Relaxed structures: Mg3ZnO4

One point defect at a time was put into Mg3ZnO4: O vacancy (site 1 of 3); Mg-on-Zn antisite. The perfect cell has 32 atoms. Its lattice was held, and the atoms relaxed.

Mg3ZnO4 (Imm2), relaxed in HSE06:
{"group": "Imm2", "cell": {"a": 3.479, "b": 8.478, "c": 6.014}, "sites": [["Mg", "2a", 0, 0, 0.6688], ["Mg", "4d", 0, 0.2495, 0.3332], ["O", "2a", 0, 0, 0.3336], ["O", "2b", 0, 0.5, 0.3328], ["O", "4d", 0, 0.2448, 0.6669], ["Zn", "2b", 0, 0.5, 0.6646]]}

A neutral O vacancy (site 1 of 3) in Mg3ZnO4 (Imm2), 32-atom cell, relaxed in HSE06:
{"group": "Fmm2", "cell": {"a": 6.958, "b": 16.956, "c": 12.028}, "sites": [["Mg", "4a", 0, 0, 0.3413], ["Mg", "4a", 0, 0, 0.8327], ["Mg", "8b", 0.25, 0.25, 0.0832], ["Mg", "8c", 0, 0.1214, 0.6639], ["Mg", "8c", 0, 0.1313, 0.1665], ["Mg", "16e", 0.2493, 0.124, 0.9166], ["O", "4a", 0, 0, 0.6636], ["O", "8b", 0.25, 0.25, 0.4154], ["O", "8c", 0, 0.1202, 0.3312], ["O", "8c", 0, 0.1221, 0.8323], ["O", "8c", 0, 0.2485, 0.6661], ["O", "8d", 0.248, 0, 0.919], ["O", "16e", 0.2474, 0.1287, 0.0832], ["Zn", "8c", 0, 0.2474, 0.832], ["Zn", "8d", 0.2174, 0, 0.0888]]}

A neutral O vacancy (site 1 of 3) in Mg3ZnO4 (Imm2), 32-atom cell, relaxed in PBEsol:
{"group": "Fmm2", "cell": {"a": 6.969, "b": 16.978, "c": 12.032}, "sites": [["Mg", "4a", 0, 0, 0.3417], ["Mg", "4a", 0, 0, 0.8327], ["Mg", "8b", 0.25, 0.25, 0.0835], ["Mg", "8c", 0, 0.1212, 0.6637], ["Mg", "8c", 0, 0.1308, 0.1667], ["Mg", "16e", 0.2492, 0.1242, 0.9164], ["O", "4a", 0, 0, 0.6629], ["O", "8b", 0.25, 0.25, 0.415], ["O", "8c", 0, 0.1201, 0.3313], ["O", "8c", 0, 0.1222, 0.8322], ["O", "8c", 0, 0.2484, 0.6664], ["O", "8d", 0.2477, 0, 0.9197], ["O", "16e", 0.2472, 0.1286, 0.0832], ["Zn", "8c", 0, 0.2473, 0.8318], ["Zn", "8d", 0.2162, 0, 0.0887]]}

A neutral O vacancy (site 1 of 3) in Mg3ZnO4 (Imm2), 32-atom cell, relaxed in r2SCAN:
{"group": "Fmm2", "cell": {"a": 6.956, "b": 16.946, "c": 12.019}, "sites": [["Mg", "4a", 0, 0, 0.3421], ["Mg", "4a", 0, 0, 0.8325], ["Mg", "8b", 0.25, 0.25, 0.0833], ["Mg", "8c", 0, 0.1211, 0.6635], ["Mg", "8c", 0, 0.1312, 0.1666], ["Mg", "16e", 0.2492, 0.1241, 0.9165], ["O", "4a", 0, 0, 0.6631], ["O", "8b", 0.25, 0.25, 0.4153], ["O", "8c", 0, 0.1201, 0.3312], ["O", "8c", 0, 0.1222, 0.8321], ["O", "8c", 0, 0.2483, 0.6661], ["O", "8d", 0.2476, 0, 0.9194], ["O", "16e", 0.2471, 0.1287, 0.0832], ["Zn", "8c", 0, 0.2473, 0.8318], ["Zn", "8d", 0.2135, 0, 0.0891]]}

A neutral Mg-on-Zn antisite in Mg3ZnO4 (Imm2), 32-atom cell, relaxed in HSE06:
{"group": "Fmm2", "cell": {"a": 6.958, "b": 16.956, "c": 12.028}, "sites": [["Mg", "4a", 0, 0, 0.3325], ["Mg", "8c", 0, 0.1251, 0.1662], ["Mg", "8c", 0, 0.1251, 0.6668], ["Mg", "8c", 0, 0.2492, 0.3343], ["Mg", "8d", 0.249, 0, 0.084], ["Mg", "16e", 0.2491, 0.1248, 0.9167], ["O", "4a", 0, 0, 0.1671], ["O", "4a", 0, 0, 0.6664], ["O", "8b", 0.25, 0.25, 0.4161], ["O", "8c", 0, 0.1251, 0.3335], ["O", "8c", 0, 0.1279, 0.8334], ["O", "8c", 0, 0.2496, 0.1671], ["O", "8d", 0.249, 0, 0.4165], ["O", "16e", 0.2499, 0.1226, 0.5834], ["Zn", "4a", 0, 0, 0.8331], ["Zn", "8b", 0.25, 0.25, 0.0824]]}

A neutral Mg-on-Zn antisite in Mg3ZnO4 (Imm2), 32-atom cell, relaxed in PBEsol:
{"group": "Fmm2", "cell": {"a": 6.969, "b": 16.978, "c": 12.032}, "sites": [["Mg", "4a", 0, 0, 0.3324], ["Mg", "8c", 0, 0.1253, 0.6667], ["Mg", "8c", 0, 0.1254, 0.1659], ["Mg", "8c", 0, 0.2491, 0.3345], ["Mg", "8d", 0.2488, 0, 0.0842], ["Mg", "16e", 0.2487, 0.1247, 0.9168], ["O", "4a", 0, 0, 0.1669], ["O", "4a", 0, 0, 0.6668], ["O", "8b", 0.25, 0.25, 0.4165], ["O", "8c", 0, 0.1251, 0.3336], ["O", "8c", 0, 0.1281, 0.8334], ["O", "8c", 0, 0.2496, 0.1666], ["O", "8d", 0.2497, 0, 0.4163], ["O", "16e", 0.2497, 0.1227, 0.5835], ["Zn", "4a", 0, 0, 0.8331], ["Zn", "8b", 0.25, 0.25, 0.0823]]}

A neutral Mg-on-Zn antisite in Mg3ZnO4 (Imm2), 32-atom cell, relaxed in r2SCAN:
{"group": "Fmm2", "cell": {"a": 6.956, "b": 16.946, "c": 12.019}, "sites": [["Mg", "4a", 0, 0, 0.3325], ["Mg", "8c", 0, 0.1252, 0.6667], ["Mg", "8c", 0, 0.1252, 0.1661], ["Mg", "8c", 0, 0.2492, 0.3344], ["Mg", "8d", 0.2489, 0, 0.0841], ["Mg", "16e", 0.249, 0.1248, 0.9167], ["O", "4a", 0, 0, 0.167], ["O", "4a", 0, 0, 0.6665], ["O", "8b", 0.25, 0.25, 0.4161], ["O", "8c", 0, 0.1251, 0.3336], ["O", "8c", 0, 0.1279, 0.8334], ["O", "8c", 0, 0.2496, 0.167], ["O", "8d", 0.2492, 0, 0.4164], ["O", "16e", 0.2498, 0.1227, 0.5834], ["Zn", "4a", 0, 0, 0.8331], ["Zn", "8b", 0.25, 0.25, 0.0824]]}
